Relaxed structures: Ba3MoO6

In Ba3MoO6, one Ba atom in 12 (6-fold site) was replaced by Rb, Sr or Cs. All runs used one cell of 40 atoms, in which the atoms and the lattice relaxed.

Ba3MoO6 (P21/c), relaxed in HSE06:
{"group": "P2_1/c", "cell": {"a": 6.109, "b": 6.282, "c": 10.586, "beta": 124.5}, "sites": [["Ba", "2a", 0, 0, 0], ["Ba", "4e", 0.2591, 0.0404, 0.7472], ["Mo", "2d", 0.5, 0, 0.5], ["O", "4e", 0.202, 0.0401, 0.2922], ["O", "4e", 0.2891, 0.6739, 0.0405], ["O", "4e", 0.392, 0.2476, 0.5593]]}

Ba3MoO6 (P21/c), relaxed in PBEsol:
{"group": "P2_1/c", "cell": {"a": 6.07, "b": 6.261, "c": 10.521, "beta": 124.52}, "sites": [["Ba", "2a", 0, 0, 0], ["Ba", "4e", 0.2598, 0.0431, 0.747], ["Mo", "2d", 0.5, 0, 0.5], ["O", "4e", 0.1964, 0.0419, 0.2904], ["O", "4e", 0.2875, 0.6743, 0.0424], ["O", "4e", 0.3938, 0.2495, 0.0615]]}

Ba3MoO6 (P21/c), relaxed in r2SCAN:
{"group": "P2_1/c", "cell": {"a": 6.139, "b": 6.289, "c": 10.616, "beta": 124.53}, "sites": [["Ba", "2a", 0, 0, 0], ["Ba", "4e", 0.2594, 0.0399, 0.7479], ["Mo", "2d", 0.5, 0, 0.5], ["O", "4e", 0.2007, 0.0384, 0.2912], ["O", "4e", 0.2902, 0.6752, 0.0416], ["O", "4e", 0.3902, 0.2491, 0.5585]]}

Rb substituting for Ba (6-fold site) in Ba3MoO6 (P21/c), 1 in 12, spin-polarized, relaxed in HSE06:
{"group": "P-1", "cell": {"a": 8.78, "b": 8.842, "c": 10.538, "alpha": 65.22, "beta": 65.74, "gamma": 88.78}, "sites": [["Ba", "1g", 0, 0.5, 0.5], ["Ba", "2i", 0.093, 0.0911, 0.7587], ["Ba", "2i", 0.1005, 0.6341, 0.7511], ["Ba", "2i", 0.2775, 0.2803, 0.9362], ["Ba", "2i", 0.3566, 0.3649, 0.2579], ["Ba", "2i", 0.3589, 0.8767, 0.2692], ["Mo", "1b", 0, 0, 0.5], ["Mo", "1h", 0.5, 0.5, 0.5], ["Mo", "2i", 0.2594, 0.7463, 0.0044], ["O", "2i", 0.0397, 0.2131, 0.4998], ["O", "2i", 0.0459, 0.6387, 0.231], ["O", "2i", 0.0665, 0.7594, 0.958], ["O", "2i", 0.1349, 0.1042, 0.2776], ["O", "2i", 0.1956, 0.942, 0.5294], ["O", "2i", 0.235, 0.9521, 0.0203], ["O", "2i", 0.2518, 0.5196, 0.0302], ["O", "2i", 0.3041, 0.5486, 0.4663], ["O", "2i", 0.3913, 0.2683, 0.6544], ["O", "2i", 0.4018, 0.7022, 0.1044], ["O", "2i", 0.4126, 0.5659, 0.6668], ["O", "2i", 0.4238, 0.8424, 0.8076], ["Rb", "1f", 0.5, 0, 0.5]]}

Rb substituting for Ba (6-fold site) in Ba3MoO6 (P21/c), 1 in 12, spin-polarized, relaxed in PBEsol:
{"group": "P-1", "cell": {"a": 8.716, "b": 8.834, "c": 10.407, "alpha": 113.67, "beta": 114.07, "gamma": 91.58}, "sites": [["Ba", "1g", 0, 0.5, 0.5], ["Ba", "2i", 0.1098, 0.6412, 0.2501], ["Ba", "2i", 0.1295, 0.1183, 0.2644], ["Ba", "2i", 0.2875, 0.2808, 0.0637], ["Ba", "2i", 0.3514, 0.912, 0.7599], ["Ba", "2i", 0.3551, 0.3682, 0.7479], ["Mo", "1b", 0, 0, 0.5], ["Mo", "1h", 0.5, 0.5, 0.5], ["Mo", "2i", 0.233, 0.7436, 0.989], ["O", "2i", 0.0106, 0.3045, 0.1103], ["O", "2i", 0.0471, 0.787, 0.5008], ["O", "2i", 0.0884, 0.1069, 0.7267], ["O", "2i", 0.2171, 0.5184, 0.9724], ["O", "2i", 0.2249, 0.0643, 0.5262], ["O", "2i", 0.233, 0.6429, 0.775], ["O", "2i", 0.2372, 0.9549, 0.9777], ["O", "2i", 0.2702, 0.846, 0.1944], ["O", "2i", 0.2736, 0.4388, 0.4768], ["O", "2i", 0.4089, 0.5666, 0.3316], ["O", "2i", 0.4566, 0.2685, 0.3408], ["O", "2i", 0.481, 0.7624, 0.0458], ["Rb", "1f", 0.5, 0, 0.5]]}

Rb substituting for Ba (6-fold site) in Ba3MoO6 (P21/c), 1 in 12, spin-polarized, relaxed in r2SCAN:
{"group": "P-1", "cell": {"a": 8.8, "b": 8.888, "c": 10.544, "alpha": 113.64, "beta": 114.55, "gamma": 91.35}, "sites": [["Ba", "1g", 0, 0.5, 0.5], ["Ba", "2i", 0.1135, 0.6387, 0.2553], ["Ba", "2i", 0.1281, 0.1199, 0.2662], ["Ba", "2i", 0.2869, 0.2804, 0.0635], ["Ba", "2i", 0.3526, 0.3664, 0.7493], ["Ba", "2i", 0.3529, 0.9107, 0.7594], ["Mo", "1b", 0, 0, 0.5], ["Mo", "1h", 0.5, 0.5, 0.5], ["Mo", "2i", 0.2349, 0.745, 0.993], ["O", "2i", 0.0074, 0.3001, 0.106], ["O", "2i", 0.0386, 0.7865, 0.5001], ["O", "2i", 0.0879, 0.1062, 0.7249], ["O", "2i", 0.2182, 0.5196, 0.9724], ["O", "2i", 0.2254, 0.0568, 0.5282], ["O", "2i", 0.2288, 0.6419, 0.7741], ["O", "2i", 0.2423, 0.9543, 0.9809], ["O", "2i", 0.2713, 0.8442, 0.1946], ["O", "2i", 0.2715, 0.4469, 0.4703], ["O", "2i", 0.4164, 0.5666, 0.3326], ["O", "2i", 0.4551, 0.2683, 0.344], ["O", "2i", 0.4789, 0.7609, 0.044], ["Rb", "1f", 0.5, 0, 0.5]]}

Sr substituting for Ba (6-fold site) in Ba3MoO6 (P21/c), 1 in 12, relaxed in HSE06:
{"group": "P-1", "cell": {"a": 8.648, "b": 8.765, "c": 10.529, "alpha": 65.64, "beta": 65.76, "gamma": 89.95}, "sites": [["Ba", "1g", 0, 0.5, 0.5], ["Ba", "2i", 0.1112, 0.0864, 0.7511], ["Ba", "2i", 0.1205, 0.6389, 0.7529], ["Ba", "2i", 0.2838, 0.2707, 0.9325], ["Ba", "2i", 0.363, 0.9132, 0.2495], ["Ba", "2i", 0.3737, 0.361, 0.2469], ["Mo", "1b", 0, 0, 0.5], ["Mo", "1h", 0.5, 0.5, 0.5], ["Mo", "2i", 0.251, 0.7443, 0.998], ["O", "2i", 0.0177, 0.7992, 0.4688], ["O", "2i", 0.0423, 0.7528, 0.9783], ["O", "2i", 0.1095, 0.1352, 0.2794], ["O", "2i", 0.1479, 0.5768, 0.2044], ["O", "2i", 0.2214, 0.0022, 0.4994], ["O", "2i", 0.2238, 0.9283, 0.0539], ["O", "2i", 0.2629, 0.4011, 0.6571], ["O", "2i", 0.2836, 0.564, 0.9322], ["O", "2i", 0.3621, 0.9156, 0.7749], ["O", "2i", 0.421, 0.5982, 0.342], ["O", "2i", 0.4798, 0.7519, 0.9776], ["O", "2i", 0.481, 0.6997, 0.5352], ["Sr", "1f", 0.5, 0, 0.5]]}

Sr substituting for Ba (6-fold site) in Ba3MoO6 (P21/c), 1 in 12, relaxed in PBEsol:
{"group": "P-1", "cell": {"a": 8.611, "b": 8.716, "c": 10.457, "alpha": 65.59, "beta": 65.69, "gamma": 89.99}, "sites": [["Ba", "1f", 0.5, 0, 0.5], ["Ba", "2i", 0.1269, 0.1385, 0.753], ["Ba", "2i", 0.1382, 0.5861, 0.7506], ["Ba", "2i", 0.2159, 0.2314, 0.0681], ["Ba", "2i", 0.38, 0.8616, 0.247], ["Ba", "2i", 0.3893, 0.4141, 0.2493], ["Mo", "1b", 0, 0, 0.5], ["Mo", "1h", 0.5, 0.5, 0.5], ["Mo", "2i", 0.2492, 0.7567, 0.0016], ["O", "2i", 0.018, 0.7488, 0.0222], ["O", "2i", 0.0193, 0.7992, 0.4625], ["O", "2i", 0.0806, 0.8998, 0.6595], ["O", "2i", 0.1376, 0.5808, 0.2251], ["O", "2i", 0.2151, 0.9371, 0.0698], ["O", "2i", 0.24, 0.1004, 0.3408], ["O", "2i", 0.2768, 0.499, 0.5003], ["O", "2i", 0.2794, 0.5733, 0.9408], ["O", "2i", 0.3537, 0.9296, 0.7925], ["O", "2i", 0.3883, 0.3614, 0.7241], ["O", "2i", 0.4599, 0.7488, 0.0219], ["O", "2i", 0.4823, 0.7013, 0.5335], ["Sr", "1g", 0, 0.5, 0.5]]}

Sr substituting for Ba (6-fold site) in Ba3MoO6 (P21/c), 1 in 12, relaxed in r2SCAN:
{"group": "P-1", "cell": {"a": 8.667, "b": 8.8, "c": 10.549, "alpha": 114.47, "beta": 114.25, "gamma": 90.05}, "sites": [["Ba", "1g", 0, 0.5, 0.5], ["Ba", "2i", 0.113, 0.0877, 0.2496], ["Ba", "2i", 0.1194, 0.6392, 0.2466], ["Ba", "2i", 0.2835, 0.2698, 0.0672], ["Ba", "2i", 0.3625, 0.9125, 0.7511], ["Ba", "2i", 0.3726, 0.3609, 0.7532], ["Mo", "1b", 0, 0, 0.5], ["Mo", "1h", 0.5, 0.5, 0.5], ["Mo", "2i", 0.2505, 0.7436, 0.0012], ["O", "2i", 0.0137, 0.7982, 0.5303], ["O", "2i", 0.0412, 0.7513, 0.0216], ["O", "2i", 0.112, 0.1355, 0.7227], ["O", "2i", 0.1465, 0.5746, 0.7932], ["O", "2i", 0.2216, 0.9285, 0.945], ["O", "2i", 0.2217, 0.9985, 0.4995], ["O", "2i", 0.2614, 0.4025, 0.3414], ["O", "2i", 0.2834, 0.5618, 0.0656], ["O", "2i", 0.3629, 0.9145, 0.2251], ["O", "2i", 0.4194, 0.5981, 0.658], ["O", "2i", 0.48, 0.7526, 0.0208], ["O", "2i", 0.4844, 0.7019, 0.4665], ["Sr", "1f", 0.5, 0, 0.5]]}

Cs substituting for Ba (6-fold site) in Ba3MoO6 (P21/c), 1 in 12, spin-polarized, relaxed in HSE06:
{"group": "P-1", "cell": {"a": 8.782, "b": 8.814, "c": 10.626, "alpha": 112.9, "beta": 114.34, "gamma": 91.19}, "sites": [["Ba", "1g", 0, 0.5, 0.5], ["Ba", "2i", 0.1418, 0.1414, 0.2669], ["Ba", "2i", 0.1422, 0.5895, 0.2371], ["Ba", "2i", 0.2157, 0.2208, 0.9345], ["Ba", "2i", 0.3737, 0.8565, 0.7403], ["Ba", "2i", 0.3908, 0.4033, 0.7581], ["Cs", "1f", 0.5, 0, 0.5], ["Mo", "1b", 0, 0, 0.5], ["Mo", "1h", 0.5, 0.5, 0.5], ["Mo", "2i", 0.2483, 0.7608, 0.9934], ["O", "2i", 0.0076, 0.1938, 0.4631], ["O", "2i", 0.0232, 0.7373, 0.9732], ["O", "2i", 0.0762, 0.8926, 0.3447], ["O", "2i", 0.1321, 0.5499, 0.7651], ["O", "2i", 0.1964, 0.9035, 0.8948], ["O", "2i", 0.2332, 0.0895, 0.6637], ["O", "2i", 0.2739, 0.5658, 0.0359], ["O", "2i", 0.2911, 0.5687, 0.4967], ["O", "2i", 0.3448, 0.9242, 0.1853], ["O", "2i", 0.3851, 0.3755, 0.2797], ["O", "2i", 0.4339, 0.3088, 0.5194], ["O", "2i", 0.4514, 0.7488, 0.9702]]}

Cs substituting for Ba (6-fold site) in Ba3MoO6 (P21/c), 1 in 12, spin-polarized, relaxed in PBEsol:
{"group": "P-1", "cell": {"a": 8.754, "b": 8.798, "c": 10.47, "alpha": 113.41, "beta": 113.86, "gamma": 91.61}, "sites": [["Ba", "1g", 0, 0.5, 0.5], ["Ba", "2i", 0.1076, 0.6396, 0.2489], ["Ba", "2i", 0.1263, 0.12, 0.2632], ["Ba", "2i", 0.2857, 0.2806, 0.0637], ["Ba", "2i", 0.3521, 0.9095, 0.7627], ["Ba", "2i", 0.3587, 0.3729, 0.7521], ["Cs", "1f", 0.5, 0, 0.5], ["Mo", "1b", 0, 0, 0.5], ["Mo", "1h", 0.5, 0.5, 0.5], ["Mo", "2i", 0.2314, 0.7429, 0.9873], ["O", "2i", 0.0114, 0.3072, 0.1122], ["O", "2i", 0.0693, 0.7922, 0.503], ["O", "2i", 0.0908, 0.1065, 0.7252], ["O", "2i", 0.2148, 0.0849, 0.5217], ["O", "2i", 0.2205, 0.518, 0.973], ["O", "2i", 0.2268, 0.6401, 0.7721], ["O", "2i", 0.2338, 0.954, 0.974], ["O", "2i", 0.259, 0.844, 0.1873], ["O", "2i", 0.275, 0.4412, 0.4788], ["O", "2i", 0.4092, 0.5683, 0.3331], ["O", "2i", 0.4543, 0.2688, 0.34], ["O", "2i", 0.4769, 0.7643, 0.0421]]}

Cs substituting for Ba (6-fold site) in Ba3MoO6 (P21/c), 1 in 12, spin-polarized, relaxed in r2SCAN:
{"group": "P-1", "cell": {"a": 8.843, "b": 8.849, "c": 10.611, "alpha": 113.3, "beta": 114.28, "gamma": 91.49}, "sites": [["Ba", "1g", 0, 0.5, 0.5], ["Ba", "2i", 0.1112, 0.6378, 0.2542], ["Ba", "2i", 0.1253, 0.1221, 0.2653], ["Ba", "2i", 0.2847, 0.2803, 0.0636], ["Ba", "2i", 0.3537, 0.908, 0.7625], ["Ba", "2i", 0.3572, 0.3713, 0.7537], ["Cs", "1f", 0.5, 0, 0.5], ["Mo", "1b", 0, 0, 0.5], ["Mo", "1h", 0.5, 0.5, 0.5], ["Mo", "2i", 0.2321, 0.7441, 0.9905], ["O", "2i", 0.009, 0.3047, 0.1092], ["O", "2i", 0.0655, 0.7927, 0.5042], ["O", "2i", 0.0913, 0.1071, 0.7233], ["O", "2i", 0.2144, 0.0808, 0.5223], ["O", "2i", 0.2213, 0.5195, 0.9732], ["O", "2i", 0.2226, 0.6384, 0.771], ["O", "2i", 0.2364, 0.9525, 0.9752], ["O", "2i", 0.2597, 0.8425, 0.1867], ["O", "2i", 0.2737, 0.4475, 0.4737], ["O", "2i", 0.4152, 0.5689, 0.3345], ["O", "2i", 0.4532, 0.2691, 0.3421], ["O", "2i", 0.4736, 0.7625, 0.0388]]}
